Relaxed structures: SiGe

In SiGe, one Si atom in 12 (site 3 of 6) was replaced by Al, Ga or Bi. All runs used one cell of 24 atoms, in which the atoms and the lattice relaxed.

Al substituting for Si (site 3 of 6) in SiGe (Pm), 1 in 12, relaxed in PBE (GPAW):
24
Lattice="-6.8854 3.9817 0.0036 6.8854 3.9817 -0.0036 0.005 -3.9817 -9.7906" pbc="T T T"
Si -6.847 0 -9.778
Si 0.003 0 -9.756
Si -0.013 0 -7.413
Ge -3.437 1.967 -7.408
Ge 3.448 2.015 -7.411
Si 0.011 3.982 -7.4
Ge 1.114 -1.978 -6.555
Ge 1.114 1.978 -6.555
Ge -2.249 0 -6.49
Ge -2.268 3.982 -6.543
Ge -5.733 1.991 -4.065
Ge 1.152 1.99 -4.069
Ge -2.293 0 -4.025
Ge -2.292 3.982 -4.038
Si 2.285 3.982 -3.261
Si -1.135 1.992 -3.222
Si -4.597 3.982 -3.205
Si -1.135 5.971 -3.222
Ge -1.146 2.005 -0.789
Si -4.58 3.982 -0.807
Al 2.295 3.982 -0.829
Ge -1.146 5.959 -0.789
Si -3.461 2.028 -0.024
Si -3.461 5.936 -0.024

Ga substituting for Si (site 3 of 6) in SiGe (Pm), 1 in 12, relaxed in PBE (GPAW):
24
Lattice="-6.8797 3.9774 0.0031 6.8797 3.9774 -0.0031 0.0044 -3.9774 -9.7822" pbc="T T T"
Si -6.842 0 -9.769
Si 0.012 0 -9.751
Si -0.01 0 -7.407
Ge -3.436 1.967 -7.405
Ge 3.444 2.01 -7.408
Si 0.011 3.977 -7.393
Ge 1.115 -1.977 -6.547
Ge -2.249 0 -6.491
Ge 1.115 1.977 -6.547
Ge -2.266 3.977 -6.539
Ge -5.728 1.988 -4.058
Ge 1.152 1.99 -4.061
Ge -2.292 0 -4.023
Ge -2.291 3.977 -4.035
Si -1.135 1.99 -3.219
Si -4.593 3.977 -3.201
Si 2.285 3.977 -3.246
Si -1.135 5.965 -3.219
Ge -1.146 2.002 -0.789
Si -4.578 3.977 -0.806
Ga 2.292 3.977 -0.831
Ge -1.146 5.953 -0.789
Si -3.464 2.016 -0.029
Si -3.464 5.939 -0.029

Bi substituting for Si (site 3 of 6) in SiGe (Pm), 1 in 12, relaxed in PBE (GPAW):
24
Lattice="-6.9829 4.0323 0.0071 6.9829 4.0323 -0.0071 0.01 -4.0323 -9.809" pbc="T T T"
Si -3.397 -1.803 -9.763
Si -6.933 0 -9.78
Si -3.397 1.803 -9.763
Si -0.194 0 -9.712
Si -0.02 0 -7.377
Ge -3.479 1.988 -7.353
Ge 3.504 2.044 -7.36
Si 0.012 4.032 -7.401
Ge 1.128 -2.008 -6.601
Ge 1.128 2.008 -6.601
Ge -2.285 4.032 -6.582
Ge -2.275 0 -6.503
Ge -5.836 2.048 -4.083
Ge 1.147 1.985 -4.09
Ge -2.322 4.032 -4.053
Ge -2.287 0 -4.02
Si 2.322 4.032 -3.471
Si -1.155 2.03 -3.249
Si -4.648 4.032 -3.231
Si -1.155 6.034 -3.249
Ge -1.147 2.002 -0.811
Si -4.675 4.032 -0.827
Bi 2.322 4.032 -0.789
Ge -1.147 6.062 -0.811
